Tetragonal Mn4BC from first principles

This crystal was modelled from Mn2B (I4/mcm) by replacing 50% of the B by C in an ordered pattern.

The geometry is from r2SCAN (our DFT code, 500 eV cutoff) under symmetry constraints. Values from the hybrid HSE06 (our DFT code) and PBEsol (our DFT code) follow a separate relaxation.

Computing times, on virtual CPUs of a shared AMD EPYC server
Method | k-points | One run
r2SCAN (our DFT code) | 12×12×12 | 76 s on 1 CPU
r2SCAN (VASP) | 12×12×12 | not given
PBEsol (our DFT code) | 12×12×12 | 33 s on 1 CPU
r2SCAN (our DFT code, second run) | 12×12×12 | 36 s on 1 CPU
MS-B86bl (VASP) | 12×12×12 | not given
HISS (our DFT code) | 10×10×10 | 52 s on 6 CPUs
HSE06 (our DFT code) | 10×10×10 | 57 s on 6 CPUs
RPA@r2SCAN (VASP) | n/a | not given
PBEsol+DMFT (w2dynamics) | 16×16×16 | not given
One run is the wall time to compute the 6-atom cell from scratch, at fixed geometry with those k-points, plus any analysis of its bands, orbitals and charges, which differs between methods. The RPA's time for a cell covers about twenty starts of its program, on the primitive cell and several k-meshes, which count as one run. DMFT's k-points and times are for primitive cells, which can have fewer atoms, and one run covers its bands and all the iterations of its loop.

The properties listed below are for a state with no moment on Mn. The formation energy's elemental references include diamond-cubic C and antiferromagnetic fcc Mn. HSE06 tends to make a metal's bands too wide and its moments too large, so a GGA is often nearer to measurement. The density of states is a broadened average over interpolated bands, and can be 20% or more from the value at the Fermi level itself.

The crystal is tetragonal (I422). Its primitive cell in JSON:
{"lattice_angstrom": [[-2.4693, 2.4693, 2.0651], [2.4693, -2.4693, 2.0651], [2.4693, 2.4693, -2.0651]], "species": ["C", "B", "Mn", "Mn", "Mn", "Mn"], "fractional": [[0.25, 0.25, 0.0], [0.75, 0.75, 0.0], [0.6627, 0.1627, 0.8253], [0.3373, 0.8373, 0.1747], [0.1627, 0.3373, 0.5], [0.8373, 0.6627, 0.5]]}

At 0 K, r2SCAN finds it unstable, with imaginary vibration at the zone centre (down to 182i cm⁻¹). In r2SCAN it is unstable against its elements. The RPA's numerical error is about 5 meV per atom in a crystal with a clear gap and 15 in one without, or at times three times that, so it doesn't resolve smaller differences. Its formation energies count from magnetic elements whose own energies can be 0.1 to 0.2 eV per atom off. In RPA@r2SCAN (VASP), at the r2SCAN geometry, this crystal's formation energy from the elements is −0.111 eV/atom.

Formation energy (eV/atom): r2SCAN gives 0.154, PBEsol gives −0.221
Volume per atom (Å³): r2SCAN gives 8.39, HSE06 gives 8.17, PBEsol gives 8.34
Bulk modulus (GPa): PBEsol gives 351
Density of states at E_F (states/eV per atom): r2SCAN gives 1.08, HSE06 gives 0.63, PBEsol gives 1.14
Shear modulus (GPa): PBEsol gives 115
Debye temperature from elasticity (K): PBEsol gives 623

It has no band gap in r2SCAN, and the states at the Fermi level are mainly Mn d. It has none in HISS or HSE06 either. The machine-learned potential SevenNet-l3i5 disagrees on the bulk modulus, giving 217 GPa. Dynamical mean-field theory (PBEsol+DMFT in w2dynamics; U = 6 eV and J = 0.76 eV on Mn d) describes the paramagnet at 600 K. Such results depend on U and J. The paramagnet is a Fermi liquid. It has a mass enhancement of 1.6 and no large unscreened d moment.